Relaxed structures: MgNi9Ge2

One point defect at a time was put into MgNi9Ge2: Ni vacancy (site 1 of 4); Ge vacancy. The perfect cell has 48 atoms. Its lattice was held, and the atoms relaxed.

MgNi9Ge2 (P4/mmm), spin-polarized, relaxed in r2SCAN:
{"group": "P4/mmm", "cell": {"a": 3.56, "c": 10.657}, "sites": [["Ge", "2g", 0, 0, 0.3332], ["Mg", "1a", 0, 0, 0], ["Ni", "1c", 0.5, 0.5, 0], ["Ni", "2e", 0, 0.5, 0.5], ["Ni", "2h", 0.5, 0.5, 0.3376], ["Ni", "4i", 0, 0.5, 0.1732]]}

MgNi9Ge2 (P4/mmm), spin-polarized, relaxed in PBEsol:
{"group": "P4/mmm", "cell": {"a": 3.554, "c": 10.614}, "sites": [["Ge", "2g", 0, 0, 0.3337], ["Mg", "1a", 0, 0, 0], ["Ni", "1c", 0.5, 0.5, 0], ["Ni", "2e", 0, 0.5, 0.5], ["Ni", "2h", 0.5, 0.5, 0.3375], ["Ni", "4i", 0, 0.5, 0.1739]]}

A neutral Ni vacancy (site 1 of 4) in MgNi9Ge2 (P4/mmm), 48-atom cell, spin-polarized, relaxed in r2SCAN:
{"group": "I4/mmm", "cell": {"a": 7.12, "c": 21.314}, "sites": [["Ge", "16m", 0.2469, 0.2469, 0.3332], ["Mg", "8h", 0.2327, 0.2327, 0], ["Ni", "2b", 0, 0, 0.5], ["Ni", "4c", 0, 0.5, 0], ["Ni", "4e", 0, 0, 0.1699], ["Ni", "4e", 0, 0, 0.332], ["Ni", "8g", 0, 0.5, 0.1696], ["Ni", "16n", 0, 0.2497, 0.2499], ["Ni", "16n", 0, 0.2498, 0.4153], ["Ni", "16n", 0, 0.2511, 0.0907]]}

A neutral Ni vacancy (site 1 of 4) in MgNi9Ge2 (P4/mmm), 48-atom cell, spin-polarized, relaxed in PBEsol:
{"group": "I4/mmm", "cell": {"a": 7.107, "c": 21.227}, "sites": [["Ge", "16m", 0.2469, 0.2469, 0.1672], ["Mg", "8h", 0.2323, 0.2323, 0.5], ["Ni", "2a", 0, 0, 0], ["Ni", "4c", 0, 0.5, 0], ["Ni", "4e", 0, 0, 0.1676], ["Ni", "4e", 0, 0, 0.3304], ["Ni", "8g", 0, 0.5, 0.1696], ["Ni", "16n", 0, 0.2495, 0.2501], ["Ni", "16n", 0, 0.2503, 0.0848], ["Ni", "16n", 0, 0.2515, 0.4091]]}

A neutral Ge vacancy in MgNi9Ge2 (P4/mmm), 48-atom cell, spin-polarized, relaxed in r2SCAN:
{"group": "I4mm", "cell": {"a": 7.12, "c": 21.314}, "sites": [["Ge", "2a", 0, 0, 0.3305], ["Ge", "2a", 0, 0, 0.6673], ["Ge", "2a", 0, 0, 0.833], ["Ge", "4b", 0, 0.5, 0.1663], ["Ge", "4b", 0, 0.5, 0.3324], ["Mg", "2a", 0, 0, 0.0002], ["Mg", "2a", 0, 0, 0.5002], ["Mg", "4b", 0, 0.5, 0.0014], ["Ni", "8c", 0.2478, 0.2478, 0.1687], ["Ni", "8c", 0.2494, 0.2494, 0.0001], ["Ni", "8c", 0.2495, 0.2495, 0.331], ["Ni", "8d", 0, 0.2438, 0.0888], ["Ni", "8d", 0, 0.2478, 0.2484], ["Ni", "8d", 0, 0.2495, 0.5874], ["Ni", "8d", 0, 0.2495, 0.413], ["Ni", "8d", 0, 0.2505, 0.7497], ["Ni", "8d", 0, 0.2507, 0.9133]]}

A neutral Ge vacancy in MgNi9Ge2 (P4/mmm), 48-atom cell, spin-polarized, relaxed in PBEsol:
{"group": "I4mm", "cell": {"a": 7.107, "c": 21.227}, "sites": [["Ge", "2a", 0, 0, 0.3303], ["Ge", "2a", 0, 0, 0.667], ["Ge", "2a", 0, 0, 0.8328], ["Ge", "4b", 0, 0.5, 0.1667], ["Ge", "4b", 0, 0.5, 0.3323], ["Mg", "2a", 0, 0, 0.0003], ["Mg", "2a", 0, 0, 0.5003], ["Mg", "4b", 0, 0.5, 0.0012], ["Ni", "8c", 0.2483, 0.2483, 0.1686], ["Ni", "8c", 0.2493, 0.2493, 0.0003], ["Ni", "8c", 0.2497, 0.2497, 0.331], ["Ni", "8d", 0, 0.2438, 0.0892], ["Ni", "8d", 0, 0.2484, 0.2485], ["Ni", "8d", 0, 0.2494, 0.4128], ["Ni", "8d", 0, 0.2502, 0.5875], ["Ni", "8d", 0, 0.2503, 0.7496], ["Ni", "8d", 0, 0.2504, 0.9131]]}
